Relaxed structures: ScHfRuCo

Films of ScHfRuCo with (110) faces were cut to different thicknesses. Each has the bulk's composition, and bare surfaces. The in-plane lattice was held at the bulk's, and all atoms relaxed.

ScHfRuCo (F-43m), relaxed in PBEsol:
{"group": "F-43m", "cell": {"a": 6.289}, "sites": [["Co", "4c", 0.25, 0.25, 0.25], ["Hf", "4b", 0, 0, 0.5], ["Ru", "4d", 0.25, 0.25, 0.75], ["Sc", "4a", 0, 0, 0]]}

ScHfRuCo (F-43m), relaxed in r2SCAN+rVV10:
{"group": "F-43m", "cell": {"a": 6.315}, "sites": [["Co", "4c", 0.25, 0.25, 0.25], ["Hf", "4b", 0, 0, 0.5], ["Ru", "4d", 0.25, 0.25, 0.75], ["Sc", "4a", 0, 0, 0]]}

The (110) surface of ScHfRuCo (F-43m), 4.4 Å film, relaxed in r2SCAN:
8
Lattice="6.3354 0 0 0 4.4798 0 0 0 15.2231" pbc="T T F"
Sc 3.187 2.24 6.357
Hf 6.311 2.24 6.6
Ru 1.511 0 6.656
Co 4.829 0 6.759
Co 1.662 2.24 8.464
Hf 3.143 0 8.623
Ru 4.679 2.24 8.568
Sc 0.019 0 8.866

The (110) surface of ScHfRuCo (F-43m), 4.4 Å film, relaxed in PBEsol:
8
Lattice="6.2885 0 0 0 4.4467 0 0 0 15.2231" pbc="T T F"
Sc 3.159 2.223 6.363
Hf 6.268 2.223 6.596
Ru 1.494 0 6.668
Co 4.8 0 6.773
Co 1.656 2.223 8.45
Hf 3.124 0 8.627
Ru 4.639 2.223 8.555
Sc 0.015 0 8.86

The (110) surface of ScHfRuCo (F-43m), 4.4 Å film, relaxed in r2SCAN+rVV10:
8
Lattice="6.3151 0 0 0 4.4655 0 0 0 15.2231" pbc="T T F"
Sc 3.177 2.233 6.351
Hf 6.291 2.233 6.598
Ru 1.507 0 6.656
Co 4.813 0 6.76
Co 1.655 2.233 8.463
Hf 3.133 0 8.625
Ru 4.664 2.233 8.567
Sc 0.019 0 8.872

The (110) surface of ScHfRuCo (F-43m), 6.7 Å film, relaxed in r2SCAN:
12
Lattice="6.3354 0 0 0 4.4798 0 0 0 17.4462" pbc="T T F"
Sc 3.18 2.24 6.377
Ru 1.554 0 6.593
Hf 0.001 2.24 6.556
Co 4.783 0 6.684
Sc 0.006 0 8.723
Hf 3.146 0 8.723
Co 1.585 2.24 8.723
Ru 4.737 2.24 8.723
Co 4.783 0 10.762
Ru 1.554 0 10.853
Hf 0.001 2.24 10.891
Sc 3.18 2.24 11.069

The (110) surface of ScHfRuCo (F-43m), 6.7 Å film, relaxed in PBEsol:
12
Lattice="6.2885 0 0 0 4.4467 0 0 0 17.4462" pbc="T T F"
Sc 3.155 2.223 6.389
Ru 1.542 0 6.605
Hf 0.004 2.223 6.569
Co 4.748 0 6.702
Sc 0.006 0 8.723
Hf 3.121 0 8.723
Co 1.571 2.223 8.723
Ru 4.7 2.223 8.723
Co 4.748 0 10.744
Ru 1.542 0 10.841
Hf 0.004 2.223 10.877
Sc 3.155 2.223 11.058

The (110) surface of ScHfRuCo (F-43m), 6.7 Å film, relaxed in r2SCAN+rVV10:
12
Lattice="6.3151 0 0 0 4.4655 0 0 0 17.4462" pbc="T T F"
Sc 3.171 2.233 6.375
Ru 1.549 0 6.596
Hf 0.001 2.233 6.557
Co 4.767 0 6.688
Sc 0.005 0 8.723
Hf 3.136 0 8.723
Co 1.58 2.233 8.723
Ru 4.722 2.233 8.723
Ru 1.549 0 10.85
Co 4.767 0 10.758
Hf 0.001 2.233 10.89
Sc 3.171 2.233 11.071

The (110) surface of ScHfRuCo (F-43m), 8.9 Å film, relaxed in r2SCAN:
16
Lattice="6.3354 0 0 0 4.4798 0 0 0 19.6693" pbc="T T F"
Sc 3.182 2.24 6.351
Ru 1.543 0 6.611
Hf 6.324 2.24 6.551
Co 4.798 0 6.696
Hf 3.161 0 8.665
Co 1.582 2.24 8.687
Ru 4.749 2.24 8.699
Sc 0.002 0 8.751
Sc 3.17 2.24 10.918
Ru 1.581 0 10.97
Co 4.75 0 10.983
Hf 6.329 2.24 11.005
Co 1.63 2.24 12.974
Hf 3.156 0 13.118
Ru 4.711 2.24 13.058
Sc 0.015 0 13.319

The (110) surface of ScHfRuCo (F-43m), 8.9 Å film, relaxed in PBEsol:
16
Lattice="6.2885 0 0 0 4.4467 0 0 0 19.6693" pbc="T T F"
Sc 3.158 2.223 6.374
Ru 1.534 0 6.631
Hf 6.284 2.223 6.571
Co 4.762 0 6.72
Hf 3.134 0 8.675
Co 1.568 2.223 8.69
Ru 4.713 2.223 8.704
Sc 0.001 0 8.758
Sc 3.146 2.223 10.911
Ru 1.569 0 10.965
Co 4.712 0 10.98
Hf 6.279 2.223 10.994
Co 1.618 2.223 12.949
Ru 4.678 2.223 13.039
Hf 3.14 0 13.098
Sc 0.014 0 13.295

The (110) surface of ScHfRuCo (F-43m), 8.9 Å film, relaxed in r2SCAN+rVV10:
16
Lattice="6.3151 0 0 0 4.4655 0 0 0 19.6693" pbc="T T F"
Sc 3.173 2.233 6.352
Ru 1.539 0 6.618
Hf 6.303 2.233 6.555
Co 4.782 0 6.702
Hf 3.151 0 8.67
Co 1.577 2.233 8.691
Ru 4.734 2.233 8.704
Sc 0.002 0 8.755
Sc 3.16 2.233 10.915
Ru 1.577 0 10.965
Co 4.734 0 10.978
Hf 6.309 2.233 11
Co 1.624 2.233 12.967
Hf 3.146 0 13.115
Ru 4.696 2.233 13.051
Sc 0.015 0 13.318
